Orthorhombic EuIr3Pb6 from first principles

The starting structure is that of BaRh3Pb6 (Cmcm), with Ba replaced by Eu, and Rh replaced by Ir.

VASP relaxed the atoms and the lattice in PBE+U, with PBE PAW potentials (Eu, Ir, Pb_d), a 520 eV cutoff, Gaussian smearing of 0.1 eV, U = 6 eV on Eu f and 3×3×6 k-points along the computed cell's own vectors. The spins are collinear and spin–orbit coupling is left out, so no moment has an orbital part. An atom's moment is the part within a sphere round it, so the atoms' moments needn't add up to the cell's. In a test, a search of spin orders like the one below ended with antiparallel spins for three in four known antiferromagnets, and with parallel ones for seven in eight ferromagnets.

Computing times, on virtual CPUs of a shared Intel Xeon server
Method | k-points | Work | Runs | Total CPU time
PBE+U (VASP) | 3×3×6 | 1 cell of 20 atoms, relaxed | 6 | 21 h
A total includes any relaxation, mostly from another method's geometry, and further runs for band edges, spin states, other properties or references, whose cells and meshes can differ.

The PBE+U formation energy is against the pure elements, each relaxed by the same method, and has no fitted corrections. In a test on known compounds, such values lay typically 0.05 eV per atom from measured enthalpies, and over 0.18 in one case of ten.

Net spin moment of the 20-atom cell: PBE+U gives 0.00 μB
Formation energy: PBE+U gives 0.020 eV/atom
Volume: PBE+U gives 26.09 Å³ per atom

In PBE+U the state given has antiparallel spins that cancel, and no gap or one of under 0.1 eV. Its spins started with sizes of 7 μB on Eu. The crystal was first relaxed from a start with parallel spins, and one other pattern of signs was then tried at that geometry. That lay 2 meV per atom of Eu below the first state, so it was relaxed in its turn and is the one given. The first had parallel spins, with a net moment of 14.09 μB for this cell. So small a difference leaves the true order open. The relaxation kept the symmetry of the atoms and their starting spins. Any distortions of under 0.02 Å were then averaged out.

As the formation energy is positive, the crystal is unstable against its elements in this method.

The crystal is orthorhombic (Cmcm). Its 20-atom cell in POSCAR format:
EuIr3Pb6
1.0
4.21 -13.7893 0
4.21 13.7893 0
0 0 4.4942
Eu Ir Pb
2 6 12
Direct
0.5916 0.4084 0.75
0.4084 0.5916 0.25
0.9782 0.4095 0.25
0.9632 0.0368 0.25
0.0218 0.5905 0.75
0.0368 0.9632 0.75
0.4095 0.9782 0.75
0.5905 0.0218 0.25
0.7436 0.8361 0.75
0.8361 0.7436 0.25
0.1639 0.2564 0.75
0.5248 0.8617 0.75
0.1383 0.4752 0.75
0.8617 0.5248 0.25
0.2564 0.1639 0.25
0.7514 0.2486 0.75
0.2486 0.7514 0.25
0.1344 0.8656 0.75
0.8656 0.1344 0.25
0.4752 0.1383 0.25

Spin moments in μB, in the same order of atoms:
PBE+U: 6.77 −6.77 0.01 0.03 −0.01 −0.03 −0.01 0.01 0.00 0.00 0.00 0.00 0.00 0.00 0.00 0.00 0.00 0.00 0.00 0.00